Relaxed structures: Zr6PdIn

One point defect at a time was put into Zr6PdIn: Pd vacancy; Zr-on-In antisite. The perfect cell has 32 atoms. Its lattice was held, and the atoms relaxed.

A neutral Pd vacancy in Zr6PdIn (Pm-3), 32-atom cell, relaxed in r2SCAN:
{"group": "Im-3", "cell": {"a": 11.106}, "sites": [["In", "8c", 0.25, 0.25, 0.25], ["Pd", "6b", 0, 0, 0.5], ["Zr", "24g", 0, 0.1232, 0.2568], ["Zr", "24g", 0, 0.3764, 0.2513]]}

A neutral Pd vacancy in Zr6PdIn (Pm-3), 32-atom cell, relaxed in PBEsol:
{"group": "Im-3", "cell": {"a": 10.967}, "sites": [["In", "8c", 0.25, 0.25, 0.25], ["Pd", "6b", 0, 0, 0.5], ["Zr", "24g", 0, 0.1234, 0.2559], ["Zr", "24g", 0, 0.3765, 0.2511]]}

A neutral Zr-on-In antisite in Zr6PdIn (Pm-3), 32-atom cell, relaxed in r2SCAN:
{"group": "Im-3", "cell": {"a": 11.106}, "sites": [["In", "6b", 0, 0, 0.5], ["Pd", "8c", 0.25, 0.25, 0.25], ["Zr", "2a", 0, 0, 0], ["Zr", "24g", 0, 0.2481, 0.1303], ["Zr", "24g", 0, 0.2511, 0.3734]]}

A neutral Zr-on-In antisite in Zr6PdIn (Pm-3), 32-atom cell, relaxed in PBEsol:
{"group": "Im-3", "cell": {"a": 10.967}, "sites": [["In", "6b", 0, 0, 0.5], ["Pd", "8c", 0.25, 0.25, 0.25], ["Zr", "2a", 0, 0, 0], ["Zr", "24g", 0, 0.2484, 0.1295], ["Zr", "24g", 0, 0.2509, 0.3735]]}
